Relaxed structures: NaAg3ZrSe4

Biaxial strain was applied to NaAg3ZrSe4 in the (111) plane. Positive strain is tensile. Indices refer to the conventional cell of the ordered crystal (P-43m). The atoms and the rest of the lattice relaxed, so that the only stress is the imposed one.

NaAg3ZrSe4 (P-43m), relaxed in LDA (CP2K):
{"group": "P-43m", "cell": {"a": 6.153}, "sites": [["Ag", "3c", 0, 0.5, 0.5], ["Na", "1a", 0, 0, 0], ["Se", "4e", 0.2624, 0.2624, 0.2624], ["Zr", "1b", 0.5, 0.5, 0.5]]}

NaAg3ZrSe4 (P-43m), -2% biaxial strain in the (111) plane, relaxed in r2SCAN (our DFT code):
{"group": "R3m", "cell": {"a": 8.751, "c": 11.217}, "sites": [["Ag", "9b", 0.1691, 0.3382, 0.3345], ["Na", "3a", 0, 0, 0.012], ["Se", "3a", 0, 0, 0.2691], ["Se", "9b", 0.015, 0.5075, 0.2395], ["Zr", "3a", 0, 0, 0.4969]]}

NaAg3ZrSe4 (P-43m), -2% biaxial strain in the (111) plane, relaxed in PBEsol (our DFT code):
{"group": "R3m", "cell": {"a": 8.63, "c": 11.072}, "sites": [["Ag", "9b", 0.169, 0.3379, 0.3341], ["Na", "3a", 0, 0, 0.0134], ["Se", "3a", 0, 0, 0.2679], ["Se", "9b", 0.0124, 0.5062, 0.2398], ["Zr", "3a", 0, 0, 0.4971]]}

NaAg3ZrSe4 (P-43m), -2% biaxial strain in the (111) plane, relaxed in LDA (CP2K):
{"group": "R3m", "cell": {"a": 8.527, "c": 10.952}, "sites": [["Ag", "9b", 0.1691, 0.3381, 0.3341], ["Na", "3a", 0, 0, 0.0137], ["Se", "3a", 0, 0, 0.2662], ["Se", "9b", 0.0097, 0.5049, 0.2402], ["Zr", "3a", 0, 0, 0.4971]]}

NaAg3ZrSe4 (P-43m), -1% biaxial strain in the (111) plane, relaxed in r2SCAN (our DFT code):
{"group": "R3m", "cell": {"a": 8.84, "c": 11.081}, "sites": [["Ag", "9b", 0.1679, 0.3357, 0.3339], ["Na", "3a", 0, 0, 0.0063], ["Se", "3a", 0, 0, 0.2676], ["Se", "9b", 0.0182, 0.5091, 0.242], ["Zr", "3a", 0, 0, 0.4984]]}

NaAg3ZrSe4 (P-43m), -1% biaxial strain in the (111) plane, relaxed in PBEsol (our DFT code):
{"group": "R3m", "cell": {"a": 8.718, "c": 10.933}, "sites": [["Ag", "9b", 0.1678, 0.3356, 0.3337], ["Na", "3a", 0, 0, 0.0071], ["Se", "3a", 0, 0, 0.2662], ["Se", "9b", 0.0158, 0.5079, 0.2424], ["Zr", "3a", 0, 0, 0.4985]]}

NaAg3ZrSe4 (P-43m), -1% biaxial strain in the (111) plane, relaxed in LDA (CP2K):
{"group": "R3m", "cell": {"a": 8.614, "c": 10.808}, "sites": [["Ag", "9b", 0.1679, 0.3357, 0.3337], ["Na", "3a", 0, 0, 0.0074], ["Se", "3a", 0, 0, 0.2644], ["Se", "9b", 0.0131, 0.5066, 0.2429], ["Zr", "3a", 0, 0, 0.4985]]}

NaAg3ZrSe4 (P-43m), +1% biaxial strain in the (111) plane, relaxed in r2SCAN (our DFT code):
{"group": "R3m", "cell": {"a": 9.019, "c": 10.793}, "sites": [["Ag", "9b", 0.1678, 0.3356, 0.3339], ["Na", "3a", 0, 0, 0.0067], ["Se", "3a", 0, 0, 0.7356], ["Se", "9b", 0.1789, 0.3578, 0.0859], ["Zr", "3a", 0, 0, 0.4984]]}

NaAg3ZrSe4 (P-43m), +1% biaxial strain in the (111) plane, relaxed in PBEsol (our DFT code):
{"group": "R3m", "cell": {"a": 8.895, "c": 10.631}, "sites": [["Ag", "9b", 0.1678, 0.3355, 0.3336], ["Na", "3a", 0, 0, 0.0081], ["Se", "3a", 0, 0, 0.7377], ["Se", "9b", 0.1778, 0.3557, 0.085], ["Zr", "3a", 0, 0, 0.4985]]}

NaAg3ZrSe4 (P-43m), +1% biaxial strain in the (111) plane, relaxed in LDA (CP2K):
{"group": "R3m", "cell": {"a": 8.788, "c": 10.51}, "sites": [["Ag", "9b", 0.1677, 0.3355, 0.3338], ["Na", "3a", 0, 0, 0.0069], ["Se", "3a", 0, 0, 0.7395], ["Se", "9b", 0.1765, 0.3531, 0.0846], ["Zr", "3a", 0, 0, 0.4985]]}

NaAg3ZrSe4 (P-43m), +2% biaxial strain in the (111) plane, relaxed in r2SCAN (our DFT code):
{"group": "R3m", "cell": {"a": 9.108, "c": 10.645}, "sites": [["Ag", "9b", 0.1689, 0.3378, 0.3344], ["Na", "3a", 0, 0, 0.0138], ["Se", "3a", 0, 0, 0.7374], ["Se", "9b", 0.1804, 0.3608, 0.0829], ["Zr", "3a", 0, 0, 0.4968]]}

NaAg3ZrSe4 (P-43m), +2% biaxial strain in the (111) plane, relaxed in PBEsol (our DFT code):
{"group": "R3m", "cell": {"a": 8.983, "c": 10.473}, "sites": [["Ag", "9b", 0.1688, 0.3376, 0.3339], ["Na", "3a", 0, 0, 0.0165], ["Se", "3a", 0, 0, 0.7398], ["Se", "9b", 0.1794, 0.3588, 0.0817], ["Zr", "3a", 0, 0, 0.4969]]}

NaAg3ZrSe4 (P-43m), +2% biaxial strain in the (111) plane, relaxed in LDA (CP2K):
{"group": "R3m", "cell": {"a": 8.875, "c": 10.331}, "sites": [["Ag", "9b", 0.169, 0.3379, 0.3339], ["Na", "3a", 0, 0, 0.0179], ["Se", "3a", 0, 0, 0.7422], ["Se", "9b", 0.1783, 0.3565, 0.0805], ["Zr", "3a", 0, 0, 0.4968]]}

NaAg3ZrSe4 (P-43m), +2% biaxial strain in the (111) plane, other dimensions held, relaxed in r2SCAN (our DFT code):
{"group": "R3m", "cell": {"a": 9.108, "c": 10.937}, "sites": [["Ag", "9b", 0.1675, 0.3351, 0.3338], ["Na", "3a", 0, 0, 0.0052], ["Se", "3a", 0, 0, 0.733], ["Se", "9b", 0.1802, 0.3604, 0.0872], ["Zr", "3a", 0, 0, 0.4987]]}

NaAg3ZrSe4 (P-43m), +2% biaxial strain in the (111) plane, other dimensions held, relaxed in PBEsol (our DFT code):
{"group": "R3m", "cell": {"a": 8.983, "c": 10.786}, "sites": [["Ag", "9b", 0.1674, 0.3349, 0.3335], ["Na", "3a", 0, 0, 0.0058], ["Se", "3a", 0, 0, 0.7349], ["Se", "9b", 0.1791, 0.3582, 0.0866], ["Zr", "3a", 0, 0, 0.4989]]}

NaAg3ZrSe4 (P-43m), +2% biaxial strain in the (111) plane, other dimensions held, relaxed in LDA (CP2K):
{"group": "R3m", "cell": {"a": 8.875, "c": 10.657}, "sites": [["Ag", "9b", 0.1675, 0.335, 0.3334], ["Na", "3a", 0, 0, 0.0069], ["Se", "3a", 0, 0, 0.7368], ["Se", "9b", 0.1779, 0.3558, 0.0858], ["Zr", "3a", 0, 0, 0.4988]]}
